Relaxed structures: Ag2Li2Ta3NbO12

Biaxial strain was applied to Ag2Li2Ta3NbO12 in the (0001) plane. Positive strain is tensile. The atoms and the rest of the lattice relaxed, so that the only stress is the imposed one.

Ag2Li2Ta3NbO12 (R3), -1.6% biaxial strain in the (0001) plane, relaxed in PBEsol (VASP):
{"group": "R3", "cell": {"a": 5.254, "c": 28.094}, "sites": [["Ag", "3a", 0, 0, 0.3742], ["Ag", "3a", 0, 0, 0.8728], ["Li", "3a", 0, 0, 0.1419], ["Li", "3a", 0, 0, 0.6432], ["Nb", "3a", 0, 0, 0.4967], ["O", "9b", 0.0012, 0.381, 0.1191], ["O", "9b", 0.0018, 0.382, 0.6189], ["O", "9b", 0.0092, 0.5791, 0.8675], ["O", "9b", 0.0103, 0.5798, 0.3674], ["Ta", "3a", 0, 0, 0.25], ["Ta", "3a", 0, 0, 0.75], ["Ta", "3a", 0, 0, 0.9964]]}

Ag2Li2Ta3NbO12 (R3), -0.8% biaxial strain in the (0001) plane, relaxed in PBEsol (VASP):
{"group": "R3", "cell": {"a": 5.297, "c": 27.907}, "sites": [["Ag", "3a", 0, 0, 0.3739], ["Ag", "3a", 0, 0, 0.8726], ["Li", "3a", 0, 0, 0.1416], ["Li", "3a", 0, 0, 0.643], ["Nb", "3a", 0, 0, 0.4971], ["O", "9b", 0.0012, 0.3853, 0.1191], ["O", "9b", 0.0019, 0.3867, 0.6189], ["O", "9b", 0.0091, 0.579, 0.8675], ["O", "9b", 0.0102, 0.5796, 0.3674], ["Ta", "3a", 0, 0, 0.25], ["Ta", "3a", 0, 0, 0.7501], ["Ta", "3a", 0, 0, 0.9967]]}

Ag2Li2Ta3NbO12 (R3), +0.8% biaxial strain in the (0001) plane, relaxed in PBEsol (VASP):
{"group": "R3", "cell": {"a": 5.382, "c": 27.557}, "sites": [["Ag", "3a", 0, 0, 0.3734], ["Ag", "3a", 0, 0, 0.8723], ["Li", "3a", 0, 0, 0.1413], ["Li", "3a", 0, 0, 0.643], ["Nb", "3a", 0, 0, 0.4977], ["O", "9b", 0.0012, 0.3948, 0.1191], ["O", "9b", 0.0019, 0.3967, 0.6189], ["O", "9b", 0.0089, 0.5778, 0.8674], ["O", "9b", 0.01, 0.5783, 0.3673], ["Ta", "3a", 0, 0, 0.2501], ["Ta", "3a", 0, 0, 0.7503], ["Ta", "3a", 0, 0, 0.9973]]}

Ag2Li2Ta3NbO12 (R3), +1.6% biaxial strain in the (0001) plane, relaxed in PBEsol (VASP):
{"group": "R3", "cell": {"a": 5.425, "c": 27.391}, "sites": [["Ag", "3a", 0, 0, 0.1279], ["Ag", "3a", 0, 0, 0.6267], ["Li", "3a", 0, 0, 0.3569], ["Li", "3a", 0, 0, 0.8586], ["Nb", "3a", 0, 0, 0.502], ["O", "9b", 0.0667, 0.3345, 0.2142], ["O", "9b", 0.0689, 0.3353, 0.7145], ["O", "9b", 0.0987, 0.7566, 0.466], ["O", "9b", 0.0994, 0.7561, 0.9661], ["Ta", "3a", 0, 0, 0.0025], ["Ta", "3a", 0, 0, 0.2497], ["Ta", "3a", 0, 0, 0.7498]]}

Ag2Li2Ta3NbO12 (R3), +1.6% biaxial strain in the (0001) plane, other dimensions held, relaxed in PBEsol (VASP):
{"group": "R3", "cell": {"a": 5.425, "c": 27.726}, "sites": [["Ag", "3a", 0, 0, 0.1276], ["Ag", "3a", 0, 0, 0.6263], ["Li", "3a", 0, 0, 0.3555], ["Li", "3a", 0, 0, 0.8574], ["Nb", "3a", 0, 0, 0.502], ["O", "9b", 0.0695, 0.3342, 0.2144], ["O", "9b", 0.0723, 0.3351, 0.7147], ["O", "9b", 0.1001, 0.7581, 0.4663], ["O", "9b", 0.1009, 0.7576, 0.9664], ["Ta", "3a", 0, 0, 0.0025], ["Ta", "3a", 0, 0, 0.2497], ["Ta", "3a", 0, 0, 0.7498]]}
